Computed properties of CaSb2SnO6 (R3)

CaSb2SnO6 was built from CaBi2SnO6 (R3) by replacing Bi by Sb.

How was it computed?
PBEsol: plane-wave DFT (our DFT code), gave the structure
HSE06: hybrid DFT (our DFT code), at the PBEsol geometry
r2SCAN0+SOC: hybrid DFT (our DFT code), at the PBEsol geometry
MACE-MPA-0: machine-learned potential, relaxed for itself

Computing times, on virtual CPUs of a shared AMD EPYC server
Method | k-points | One run
PBEsol (our DFT code) | 5×5×5 | 36 s on 1 CPU
r2SCAN (our DFT code) | 5×5×5 | 29 s on 1 CPU
HSE06 (our DFT code) | 3×3×3 | 43 s on 1 CPU
r2SCAN0+SOC (our DFT code) | 3×3×3 | 4.5 min on 2 CPUs
HSE06+BSE (VASP) | 5×5×5 | not given
MACE-MPA-0 | n/a | under 1 s on 1 CPU
One run is the wall time to compute the 10-atom cell from scratch, at fixed geometry with those k-points, plus any analysis of its bands, orbitals and charges, which differs between methods. The time of a method with +BSE in its name includes its semilocal bands and screening, but not the run whose gap it borrows.

r2SCAN0 is a global hybrid on r2SCAN. r2SCAN0 typically makes a semiconductor's gap 0.7 eV too wide.

What does the calculation predict?
Band gap (eV): PBEsol gives 3.09, HSE06 gives 4.35, r2SCAN0+SOC gives 5.29
Formation energy (eV/atom): PBEsol gives −1.762, MACE-MPA-0 gives −1.876
Volume per atom (Å³): PBEsol gives 15.69, MACE-MPA-0 gives 16.87
Mean static permittivity: PBEsol gives 10.4
Bulk modulus (GPa): PBEsol gives 37, MACE-MPA-0 gives 42
Long-wavelength refractive index: PBEsol gives 2.12
Shear modulus (GPa): PBEsol gives 26, MACE-MPA-0 gives 19

In PBEsol the valence edge is mainly O p. r2SCAN in our DFT code disagrees on the bulk modulus, giving 62 GPa. Excitons were added by the Bethe-Salpeter equation (HSE06+BSE, in VASP), on PBEsol bands moved rigidly to the gap of HSE06. In tests, such excitons' binding energies lay up to 35% above those of published calculations. The ions are held still. In a polar crystal their screening weakens the real binding, at times severalfold if it is well under 1 eV. The equation's k-mesh and limited bands can put its refractive index 5% off, or 10% near the absorption edge. HSE06's gap is often 1 to 3 eV too narrow in a wide-gap crystal, and about 1 eV in a thin film, which puts the excitons too low by as much, and an index up to 15% too high. In HSE06+BSE, the lowest direct exciton's binding energy is 0.56 eV, the lowest bright exciton's energy is 3.80 eV and the mean refractive index at 589 nm is 2.28. The binding energy counts from the smallest direct gap, and that exciton is bright.

What is known of its stability?
At 0 K, PBEsol finds no imaginary vibration at the zone centre.

Where are the atoms?
{"space_group": "R3 (No. 146, hexagonal axes)", "abc_angstrom": [5.915, 5.915, 15.53], "angles": [90, 90, 120], "sites": [["O", "9b", 0.1118, 0.3108, 0.1188], ["O", "9b", 0.0518, 0.5947, 0.2762], ["Ca", "3a", 0, 0, 0.0013], ["Sn", "3a", 0, 0, 0.5097], ["Sb", "3a", 0, 0, 0.2014], ["Sb", "3a", 0, 0, 0.697]]}

Ca has 6 O at 2.21 to 2.43 Å; Sn has 6 O at 2.05 to 2.16 Å; Sb has 3 O at 2.02 to 2.06 Å.